Relaxed structures: V2MoFe

In V2MoFe, one Fe atom in 8 was replaced by Mn or Ru. All runs used one cell of 32 atoms, in which the atoms and the lattice relaxed.

Mn substituting for Fe in V2MoFe (Fm-3m), 1 in 8, relaxed in r2SCAN:
{"group": "Fm-3m", "cell": {"a": 11.811}, "sites": [["Fe", "4a", 0, 0, 0], ["Fe", "24d", 0, 0.25, 0.25], ["Mn", "4b", 0, 0, 0.5], ["Mo", "8c", 0.25, 0.25, 0.25], ["Mo", "24e", 0, 0, 0.2493], ["V", "32f", 0.1246, 0.1246, 0.3754], ["V", "32f", 0.125, 0.125, 0.125]]}

Mn substituting for Fe in V2MoFe (Fm-3m), 1 in 8, relaxed in PBEsol:
{"group": "Fm-3m", "cell": {"a": 11.737}, "sites": [["Fe", "4a", 0, 0, 0], ["Fe", "24d", 0, 0.25, 0.25], ["Mn", "4b", 0, 0, 0.5], ["Mo", "8c", 0.25, 0.25, 0.25], ["Mo", "24e", 0, 0, 0.2493], ["V", "32f", 0.1246, 0.1246, 0.3754], ["V", "32f", 0.125, 0.125, 0.125]]}

Mn substituting for Fe in V2MoFe (Fm-3m), 1 in 8, relaxed in r2SCAN+rVV10:
{"group": "Fm-3m", "cell": {"a": 11.78}, "sites": [["Fe", "4a", 0, 0, 0], ["Fe", "24d", 0, 0.25, 0.25], ["Mn", "4b", 0, 0, 0.5], ["Mo", "8c", 0.25, 0.25, 0.25], ["Mo", "24e", 0, 0, 0.2493], ["V", "32f", 0.1246, 0.1246, 0.3754], ["V", "32f", 0.125, 0.125, 0.125]]}

Mn substituting for Fe in V2MoFe (Fm-3m), 1 in 8, relaxed in HSE06:
{"group": "Fm-3m", "cell": {"a": 11.768}, "sites": [["Fe", "4a", 0, 0, 0], ["Fe", "24d", 0, 0.25, 0.25], ["Mn", "4b", 0, 0, 0.5], ["Mo", "8c", 0.25, 0.25, 0.25], ["Mo", "24e", 0, 0, 0.2492], ["V", "32f", 0.1245, 0.1245, 0.3755], ["V", "32f", 0.125, 0.125, 0.125]]}

Ru substituting for Fe in V2MoFe (Fm-3m), 1 in 8, relaxed in r2SCAN:
{"group": "Fm-3m", "cell": {"a": 11.843}, "sites": [["Fe", "4a", 0, 0, 0], ["Fe", "24d", 0, 0.25, 0.25], ["Mo", "8c", 0.25, 0.25, 0.25], ["Mo", "24e", 0, 0, 0.2486], ["Ru", "4b", 0, 0, 0.5], ["V", "32f", 0.1247, 0.1247, 0.1247], ["V", "32f", 0.1262, 0.1262, 0.3738]]}

Ru substituting for Fe in V2MoFe (Fm-3m), 1 in 8, relaxed in PBEsol:
{"group": "Fm-3m", "cell": {"a": 11.77}, "sites": [["Fe", "4a", 0, 0, 0], ["Fe", "24d", 0, 0.25, 0.25], ["Mo", "8c", 0.25, 0.25, 0.25], ["Mo", "24e", 0, 0, 0.2486], ["Ru", "4b", 0, 0, 0.5], ["V", "32f", 0.1248, 0.1248, 0.1248], ["V", "32f", 0.1262, 0.1262, 0.3738]]}

Ru substituting for Fe in V2MoFe (Fm-3m), 1 in 8, relaxed in r2SCAN+rVV10:
{"group": "Fm-3m", "cell": {"a": 11.813}, "sites": [["Fe", "4a", 0, 0, 0], ["Fe", "24d", 0, 0.25, 0.25], ["Mo", "8c", 0.25, 0.25, 0.25], ["Mo", "24e", 0, 0, 0.2486], ["Ru", "4b", 0, 0, 0.5], ["V", "32f", 0.1247, 0.1247, 0.1247], ["V", "32f", 0.1262, 0.1262, 0.3738]]}

Ru substituting for Fe in V2MoFe (Fm-3m), 1 in 8, relaxed in HSE06:
{"group": "Fm-3m", "cell": {"a": 11.799}, "sites": [["Fe", "4a", 0, 0, 0], ["Fe", "24d", 0, 0.25, 0.25], ["Mo", "8c", 0.25, 0.25, 0.25], ["Mo", "24e", 0, 0, 0.2487], ["Ru", "4b", 0, 0, 0.5], ["V", "32f", 0.1247, 0.1247, 0.1247], ["V", "32f", 0.1263, 0.1263, 0.3737]]}
